Relaxed structures: PbSnBr4

In a sheet of PbSnBr4, every Br atom was replaced by Cl or I. Each began in the structure of PbSnBr4, and the atoms and the in-plane lattice relaxed within its symmetry.

A sheet of PbSnBr4, relaxed in PBE (GPAW):
6
Lattice="7.6753 0 0 0 4.4323 0 0 0 16.3814" pbc="T T F"
Br 2.592 0 6.533
Br 6.363 2.216 6.516
Pb 0 0 8.191
Sn 3.838 2.216 8.191
Br 5.084 0 9.848
Br 1.313 2.216 9.865

A sheet of PbSnCl4, unstable to distortion according to a learned potential, relaxed in PBE (GPAW):
6
Lattice="7.4894 0 0 0 4.3256 0 0 0 16.2616" pbc="T T F"
Cl 2.53 0 6.64
Cl 6.208 2.163 6.624
Pb 0 0 8.131
Sn 3.745 2.163 8.131
Cl 4.96 0 9.622
Cl 1.281 2.163 9.637

A sheet of PbSnCl4, held on the lattice of PbSnBr4, relaxed in PBE (GPAW):
6
Lattice="7.6766 0 0 0 4.433 0 0 0 16.3814" pbc="T T F"
Cl 2.591 0 6.768
Cl 6.365 2.216 6.755
Pb 0 0 8.191
Sn 3.838 2.216 8.191
Cl 5.086 0 9.613
Cl 1.312 2.216 9.626
